Relaxed structures: Sr2Pt3PdSi4

One point defect at a time was put into Sr2Pt3PdSi4: Si vacancy (site 1 of 3); Pd-on-Si antisite (site 1 of 3); Sr-on-Pt antisite (4-fold site). The perfect cell has 30 atoms. Its lattice was held, and the atoms relaxed.

Sr2Pt3PdSi4 (P-4m2), relaxed in r2SCAN:
{"group": "P-4m2", "cell": {"a": 4.313, "c": 9.867}, "sites": [["Pd", "1a", 0, 0, 0], ["Pt", "1b", 0.5, 0.5, 0], ["Pt", "2g", 0, 0.5, 0.3782], ["Si", "1c", 0.5, 0.5, 0.5], ["Si", "1d", 0, 0, 0.5], ["Si", "2g", 0, 0.5, 0.1252], ["Sr", "2g", 0, 0.5, 0.7461]]}

Sr2Pt3PdSi4 (P-4m2), relaxed in PBEsol:
{"group": "P-4m2", "cell": {"a": 4.282, "c": 9.814}, "sites": [["Pd", "1a", 0, 0, 0], ["Pt", "1b", 0.5, 0.5, 0], ["Pt", "2g", 0, 0.5, 0.3775], ["Si", "1c", 0.5, 0.5, 0.5], ["Si", "1d", 0, 0, 0.5], ["Si", "2g", 0, 0.5, 0.1264], ["Sr", "2g", 0, 0.5, 0.746]]}

A neutral Si vacancy (site 1 of 3) in Sr2Pt3PdSi4 (P-4m2), 30-atom cell, relaxed in r2SCAN:
{"group": "C222", "cell": {"a": 6.099, "b": 18.298, "c": 9.867}, "sites": [["Pd", "2a", 0, 0, 0], ["Pd", "4g", 0, 0.3363, 0], ["Pt", "2b", 0, 0.5, 0], ["Pt", "4g", 0, 0.1637, 0], ["Pt", "4k", 0.25, 0.25, 0.3712], ["Pt", "8l", 0.2381, 0.0885, 0.6212], ["Si", "2d", 0, 0, 0.5], ["Si", "4h", 0, 0.1732, 0.5], ["Si", "4h", 0, 0.3333, 0.5], ["Si", "4k", 0.25, 0.25, 0.12], ["Si", "8l", 0.2492, 0.0813, 0.871], ["Sr", "4k", 0.25, 0.25, 0.7524], ["Sr", "8l", 0.243, 0.419, 0.262]]}

A neutral Si vacancy (site 1 of 3) in Sr2Pt3PdSi4 (P-4m2), 30-atom cell, relaxed in PBEsol:
{"group": "C222", "cell": {"a": 6.056, "b": 18.168, "c": 9.814}, "sites": [["Pd", "2a", 0, 0, 0], ["Pd", "4g", 0, 0.3361, 0], ["Pt", "2b", 0, 0.5, 0], ["Pt", "4g", 0, 0.164, 0], ["Pt", "4k", 0.25, 0.25, 0.3716], ["Pt", "8l", 0.2408, 0.0873, 0.6212], ["Si", "2d", 0, 0, 0.5], ["Si", "4h", 0, 0.1718, 0.5], ["Si", "4h", 0, 0.3336, 0.5], ["Si", "4k", 0.25, 0.25, 0.1214], ["Si", "8l", 0.2494, 0.0815, 0.8701], ["Sr", "4k", 0.25, 0.25, 0.7511], ["Sr", "8l", 0.2441, 0.4189, 0.2613]]}

A neutral Pd-on-Si antisite (site 1 of 3) in Sr2Pt3PdSi4 (P-4m2), 30-atom cell, relaxed in r2SCAN:
{"group": "C222", "cell": {"a": 6.099, "b": 18.298, "c": 9.867}, "sites": [["Pd", "2a", 0, 0, 0], ["Pd", "2c", 0, 0.5, 0.5], ["Pd", "4g", 0, 0.3352, 0], ["Pt", "2b", 0, 0.5, 0], ["Pt", "4g", 0, 0.1674, 0], ["Pt", "4k", 0.25, 0.25, 0.3754], ["Pt", "8l", 0.23, 0.0894, 0.6279], ["Si", "2d", 0, 0, 0.5], ["Si", "4h", 0, 0.1719, 0.5], ["Si", "4h", 0, 0.3361, 0.5], ["Si", "4k", 0.25, 0.25, 0.1243], ["Si", "8l", 0.2461, 0.0833, 0.8749], ["Sr", "4k", 0.25, 0.25, 0.7496], ["Sr", "8l", 0.2441, 0.4175, 0.2554]]}

A neutral Pd-on-Si antisite (site 1 of 3) in Sr2Pt3PdSi4 (P-4m2), 30-atom cell, relaxed in PBEsol:
{"group": "C222", "cell": {"a": 6.056, "b": 18.168, "c": 9.814}, "sites": [["Pd", "2a", 0, 0, 0], ["Pd", "2c", 0, 0.5, 0.5], ["Pd", "4g", 0, 0.3348, 0], ["Pt", "2b", 0, 0.5, 0], ["Pt", "4g", 0, 0.1677, 0], ["Pt", "4k", 0.25, 0.25, 0.3758], ["Pt", "8l", 0.2304, 0.0888, 0.6289], ["Si", "2d", 0, 0, 0.5], ["Si", "4h", 0, 0.1712, 0.5], ["Si", "4h", 0, 0.3369, 0.5], ["Si", "4k", 0.25, 0.25, 0.126], ["Si", "8l", 0.2462, 0.0835, 0.8747], ["Sr", "4k", 0.25, 0.25, 0.7487], ["Sr", "8l", 0.2442, 0.4175, 0.255]]}

A neutral Sr-on-Pt antisite (4-fold site) in Sr2Pt3PdSi4 (P-4m2), 30-atom cell, relaxed in r2SCAN:
{"group": "C222", "cell": {"a": 6.099, "b": 18.298, "c": 9.867}, "sites": [["Pd", "2a", 0, 0, 0], ["Pd", "4g", 0, 0.3312, 0], ["Pt", "4g", 0, 0.1701, 0], ["Pt", "4k", 0.25, 0.25, 0.3822], ["Pt", "8l", 0.2491, 0.0831, 0.6178], ["Si", "2c", 0, 0.5, 0.5], ["Si", "2d", 0, 0, 0.5], ["Si", "4h", 0, 0.1671, 0.5], ["Si", "4h", 0, 0.3322, 0.5], ["Si", "4k", 0.25, 0.25, 0.1297], ["Si", "8l", 0.2134, 0.0961, 0.8565], ["Sr", "2b", 0, 0.5, 0], ["Sr", "4k", 0.25, 0.25, 0.7404], ["Sr", "8l", 0.2458, 0.4139, 0.2603]]}

A neutral Sr-on-Pt antisite (4-fold site) in Sr2Pt3PdSi4 (P-4m2), 30-atom cell, relaxed in PBEsol:
{"group": "C222", "cell": {"a": 6.056, "b": 18.168, "c": 9.814}, "sites": [["Pd", "2a", 0, 0, 0], ["Pd", "4g", 0, 0.3316, 0], ["Pt", "4g", 0, 0.1709, 0], ["Pt", "4k", 0.25, 0.25, 0.3813], ["Pt", "8l", 0.2496, 0.083, 0.6186], ["Si", "2c", 0, 0.5, 0.5], ["Si", "2d", 0, 0, 0.5], ["Si", "4h", 0, 0.1669, 0.5], ["Si", "4h", 0, 0.3324, 0.5], ["Si", "4k", 0.25, 0.25, 0.131], ["Si", "8l", 0.214, 0.0959, 0.8573], ["Sr", "2b", 0, 0.5, 0], ["Sr", "4k", 0.25, 0.25, 0.7401], ["Sr", "8l", 0.2463, 0.4141, 0.2601]]}
